Relaxed structures: CaCu6Al6

One point defect at a time was put into CaCu6Al6: Al vacancy (site 2 of 3); Al vacancy (site 3 of 3); Al-on-Cu antisite (site 1 of 2). The perfect cell has 26 atoms. Its lattice was held, and the atoms relaxed.

CaCu6Al6 (C2/m), relaxed in r2SCAN:
{"group": "C2/m", "cell": {"a": 10.039, "b": 8.57, "c": 4.997, "beta": 119.85}, "sites": [["Al", "4g", 0, 0.347, 0], ["Al", "4i", 0.1499, 0.5, 0.6498], ["Al", "4i", 0.2039, 0, 0.7037], ["Ca", "2a", 0, 0, 0], ["Cu", "4e", 0.25, 0.25, 0], ["Cu", "4f", 0.25, 0.25, 0.5], ["Cu", "4h", 0, 0.2326, 0.5]]}

CaCu6Al6 (C2/m), relaxed in PBEsol:
{"group": "C2/m", "cell": {"a": 10.007, "b": 8.534, "c": 4.993, "beta": 119.93}, "sites": [["Al", "4g", 0, 0.3459, 0], ["Al", "4i", 0.1513, 0.5, 0.6511], ["Al", "4i", 0.1996, 0, 0.6994], ["Ca", "2a", 0, 0, 0], ["Cu", "4e", 0.25, 0.25, 0], ["Cu", "4f", 0.25, 0.25, 0.5], ["Cu", "4h", 0, 0.2335, 0.5]]}

CaCu6Al6 (C2/m), relaxed in r2SCAN+D3(BJ)-ATM:
{"group": "C2/m", "cell": {"a": 9.996, "b": 8.538, "c": 4.967, "beta": 119.8}, "sites": [["Al", "4g", 0, 0.347, 0], ["Al", "4i", 0.15, 0.5, 0.6502], ["Al", "4i", 0.2034, 0, 0.7036], ["Ca", "2a", 0, 0, 0], ["Cu", "4e", 0.25, 0.25, 0], ["Cu", "4f", 0.25, 0.25, 0.5], ["Cu", "4h", 0, 0.2321, 0.5]]}

A neutral Al vacancy (site 2 of 3) in CaCu6Al6 (C2/m), 26-atom cell, relaxed in r2SCAN:
25
Lattice="2.4986 4.285 4.3532 2.4986 -4.285 4.3532 7.4959 -4.285 -4.3532" pbc="T T T"
Ca 7.496 -4.285 -4.249
Al 9.978 -5.6 -0.006
Al 5.016 -2.971 -0.014
Al 9.978 -2.97 -0.006
Cu 2.491 -1.981 0.008
Cu 7.505 -1.912 0.003
Al 7.48 -4.285 1.11
Al 2.496 0 1.859
Al 7.497 0 1.865
Cu 6.247 -6.409 2.164
Cu 8.726 -6.372 2.178
Cu 6.247 -2.161 2.164
Cu 8.726 -2.198 2.178
Cu 3.756 -2.149 2.168
Al 4.991 -4.285 2.576
Al 10.002 -4.285 2.57
Al 4.996 0 3.046
Ca 7.492 -4.285 4.335
Al 7.514 -1.314 4.339
Cu 10.004 -2.373 4.356
Cu 4.99 -2.304 4.361
Al 5.013 0 5.663
Cu 3.757 -2.106 6.539
Cu 6.255 -2.136 6.521
Cu 3.757 2.106 6.539

A neutral Al vacancy (site 2 of 3) in CaCu6Al6 (C2/m), 26-atom cell, relaxed in PBEsol:
25
Lattice="2.4965 4.2672 4.3364 2.4965 -4.2672 4.3364 7.4896 -4.2672 -4.3364" pbc="T T T"
Ca 7.488 -4.267 -4.228
Al 9.962 -5.585 -0.01
Al 5.018 -2.95 -0.016
Al 9.962 -2.95 -0.01
Cu 2.49 -1.981 0.007
Cu 7.498 -1.913 0.003
Al 7.474 -4.267 1.111
Al 2.491 0 1.814
Al 7.495 0 1.828
Cu 6.243 -6.381 2.157
Cu 8.722 -6.347 2.169
Cu 6.243 -2.153 2.157
Cu 8.722 -2.188 2.169
Cu 3.752 -2.14 2.159
Al 4.985 -4.267 2.608
Al 9.996 -4.267 2.595
Al 4.992 0 3.024
Ca 7.488 -4.267 4.318
Cu 9.994 -2.354 4.339
Cu 4.986 -2.286 4.344
Al 7.515 -1.317 4.321
Al 5.009 0 5.655
Cu 3.749 -2.101 6.51
Cu 6.249 -2.127 6.495
Cu 3.749 2.101 6.51

A neutral Al vacancy (site 2 of 3) in CaCu6Al6 (C2/m), 26-atom cell, relaxed in r2SCAN+D3(BJ)-ATM:
25
Lattice="2.4837 4.269 4.3372 2.4837 -4.269 4.3372 7.451 -4.269 -4.3372" pbc="T T T"
Ca 7.452 -4.269 -4.236
Al 9.92 -5.58 -0.006
Al 4.984 -2.959 -0.013
Al 9.92 -2.958 -0.006
Cu 2.477 -1.968 0.008
Cu 7.46 -1.901 0.003
Al 7.436 -4.269 1.098
Al 2.478 0 1.849
Al 7.456 0 1.857
Cu 6.21 -6.386 2.157
Cu 8.676 -6.351 2.171
Cu 6.21 -2.152 2.157
Cu 8.676 -2.187 2.171
Cu 3.733 -2.14 2.16
Al 4.962 -4.269 2.569
Al 9.942 -4.269 2.562
Al 4.966 0 3.036
Ca 7.448 -4.269 4.319
Cu 9.943 -2.368 4.34
Cu 4.96 -2.301 4.345
Al 7.467 -1.31 4.324
Al 4.982 0 5.643
Cu 3.732 -2.103 6.516
Cu 6.217 -2.129 6.498
Cu 3.732 2.103 6.516

A neutral Al vacancy (site 3 of 3) in CaCu6Al6 (C2/m), 26-atom cell, relaxed in r2SCAN:
25
Lattice="2.4986 4.285 4.3532 2.4986 -4.285 4.3532 7.4959 -4.285 -4.3532" pbc="T T T"
Cu 6.263 -2.152 -2.173
Al 7.534 -4.285 -1.262
Al 4.997 -2.98 -0.009
Cu 2.489 -2.077 -0.03
Cu 7.502 -1.988 0.002
Ca 0.165 0 0.076
Ca 4.826 0 0.066
Al 7.507 -4.285 1.343
Al 7.502 0 1.739
Cu 1.267 -2.143 2.181
Cu 3.725 -2.131 2.163
Cu 6.233 -2.12 2.161
Cu 8.762 -2.133 2.181
Cu 1.267 2.143 2.181
Cu 6.233 2.12 2.161
Al 4.994 -4.285 2.494
Al 9.998 -4.285 2.641
Al 4.965 0 3.067
Cu 4.988 -2.208 4.323
Al 2.501 -1.296 4.327
Al 7.496 -1.305 4.344
Al 2.501 1.296 4.327
Cu 10.001 -2.297 4.355
Al 4.987 0 5.692
Cu 6.223 -2.154 6.516

A neutral Al vacancy (site 3 of 3) in CaCu6Al6 (C2/m), 26-atom cell, relaxed in PBEsol:
25
Lattice="2.4965 4.2672 4.3364 2.4965 -4.2672 4.3364 7.4896 -4.2672 -4.3364" pbc="T T T"
Cu 6.258 -2.143 -2.165
Al 7.535 -4.267 -1.27
Al 4.993 -2.958 -0.012
Cu 2.487 -2.062 -0.028
Cu 7.497 -1.993 0.002
Ca 0.171 0 0.078
Ca 4.816 0 0.067
Al 7.503 -4.267 1.352
Al 7.496 0 1.687
Cu 3.722 -2.118 2.15
Cu 1.265 -2.132 2.166
Cu 6.228 -2.11 2.154
Cu 8.754 -2.124 2.171
Cu 6.228 2.11 2.154
Al 4.988 -4.267 2.511
Al 9.993 -4.267 2.678
Al 4.952 0 3.045
Cu 9.993 -2.274 4.338
Cu 4.983 -2.205 4.309
Al 2.499 -1.3 4.304
Al 7.489 -1.31 4.324
Al 2.499 1.3 4.304
Al 4.981 0 5.684
Cu 3.761 -2.135 6.502
Cu 6.219 -2.149 6.486

A neutral Al vacancy (site 3 of 3) in CaCu6Al6 (C2/m), 26-atom cell, relaxed in r2SCAN+D3(BJ)-ATM:
25
Lattice="2.4837 4.269 4.3372 2.4837 -4.269 4.3372 7.451 -4.269 -4.3372" pbc="T T T"
Cu 6.225 -2.144 -2.165
Al 7.492 -4.269 -1.257
Al 4.967 -2.968 -0.009
Cu 2.474 -2.061 -0.03
Cu 7.458 -1.976 0.001
Ca 0.166 0 0.079
Ca 4.797 0 0.066
Al 7.462 -4.269 1.339
Al 7.457 0 1.729
Cu 1.26 -2.131 2.171
Cu 3.702 -2.118 2.152
Cu 6.196 -2.111 2.152
Cu 8.709 -2.125 2.172
Cu 1.26 2.131 2.171
Cu 3.702 2.118 2.152
Cu 6.196 2.111 2.152
Al 4.963 -4.269 2.492
Al 9.94 -4.269 2.636
Al 4.931 0 3.054
Cu 9.942 -2.292 4.339
Cu 4.958 -2.208 4.307
Al 2.485 -1.293 4.311
Al 7.451 -1.301 4.329
Al 2.485 1.293 4.311
Al 4.957 0 5.672

A neutral Al-on-Cu antisite (site 1 of 2) in CaCu6Al6 (C2/m), 26-atom cell, relaxed in r2SCAN:
26
Lattice="2.4986 4.285 4.3532 2.4986 -4.285 4.3532 7.4959 -4.285 -4.3532" pbc="T T T"
Cu 8.747 -2.144 -2.16
Cu 6.252 -2.135 -2.15
Al 7.519 -4.358 -1.315
Al 4.893 -2.975 0.024
Cu 2.499 -1.974 0
Al 7.496 -1.969 0
Al 7.473 -4.358 1.315
Al 2.504 0.006 1.738
Al 7.494 0.047 1.865
Cu 8.739 -2.135 2.15
Cu 6.236 -6.419 2.178
Cu 1.26 -2.134 2.175
Cu 3.747 -2.136 2.187
Cu 6.245 -2.144 2.16
Al 9.997 -4.238 2.488
Al 4.992 -4.279 2.615
Al 4.976 -0.001 3.044
Al 2.502 -1.317 4.346
Al 2.603 1.31 4.329
Ca 7.517 -4.273 4.35
Ca 12.472 -4.273 4.356
Cu 4.997 -2.289 4.353
Cu 9.994 -2.345 4.353
Al 7.492 -1.317 4.361
Al 5.018 -0.001 5.663
Cu 6.247 -2.136 6.519

A neutral Al-on-Cu antisite (site 1 of 2) in CaCu6Al6 (C2/m), 26-atom cell, relaxed in PBEsol:
26
Lattice="2.4965 4.2672 4.3364 2.4965 -4.2672 4.3364 7.4896 -4.2672 -4.3364" pbc="T T T"
Cu 8.74 -2.137 -2.153
Cu 6.248 -2.124 -2.143
Al 7.517 -4.339 -1.322
Al 4.889 -2.957 0.026
Cu 2.497 -1.978 0
Al 7.49 -1.96 0
Al 7.463 -4.339 1.322
Al 2.502 0.006 1.685
Al 7.488 0.052 1.839
Cu 8.731 -2.124 2.143
Cu 6.229 -6.39 2.17
Cu 1.26 -2.123 2.166
Cu 3.744 -2.127 2.178
Cu 6.239 -2.137 2.153
Al 9.988 -4.216 2.497
Al 4.988 -4.261 2.651
Al 4.969 -0.002 3.02
Ca 7.52 -4.258 4.334
Ca 12.452 -4.258 4.339
Cu 4.993 -2.269 4.336
Cu 9.986 -2.331 4.336
Al 2.499 -1.324 4.329
Al 7.487 -1.324 4.344
Al 2.6 1.311 4.311
Al 5.017 -0.002 5.653
Cu 6.242 -2.127 6.494

A neutral Al-on-Cu antisite (site 1 of 2) in CaCu6Al6 (C2/m), 26-atom cell, relaxed in r2SCAN+D3(BJ)-ATM:
26
Lattice="2.4837 4.269 4.3372 2.4837 -4.269 4.3372 7.451 -4.269 -4.3372" pbc="T T T"
Cu 8.695 -2.136 -2.152
Cu 6.215 -2.127 -2.142
Al 7.475 -4.34 -1.31
Al 4.866 -2.964 0.024
Cu 2.484 -1.963 0
Al 7.451 -1.958 0
Al 7.427 -4.34 1.31
Al 2.489 0.006 1.726
Al 7.448 0.046 1.855
Cu 8.687 -2.127 2.142
Cu 6.199 -6.395 2.171
Cu 1.252 -2.126 2.167
Cu 3.725 -2.128 2.179
Cu 6.207 -2.136 2.152
Al 9.937 -4.223 2.482
Al 4.962 -4.263 2.611
Al 4.947 -0.001 3.033
Ca 7.473 -4.258 4.334
Ca 12.397 -4.258 4.34
Cu 4.967 -2.283 4.337
Cu 9.935 -2.34 4.337
Al 2.487 -1.314 4.33
Al 7.448 -1.314 4.344
Al 2.585 1.305 4.313
Al 4.988 -0.001 5.641
Cu 6.21 -2.128 6.496
